Relaxed structures: SnGeS3

In SnGeS3, a fraction x of the S atoms was replaced by Te. Every composition used one cell of 20 atoms with 12 of these sites, and the atoms and the lattice relaxed.

SnGeS3 (P21/c), relaxed in rVV10:
{"group": "P2_1/c", "cell": {"a": 7.302, "b": 10.235, "c": 6.98, "beta": 105.26}, "sites": [["Ge", "4e", 0.3237, 0.7066, 0.9985], ["S", "4e", 0.0545, 0.6777, 0.4232], ["S", "4e", 0.2268, 0.502, 0.9128], ["S", "4e", 0.4822, 0.2112, 0.1828], ["Sn", "4e", 0.1284, 0.084, 0.7716]]}
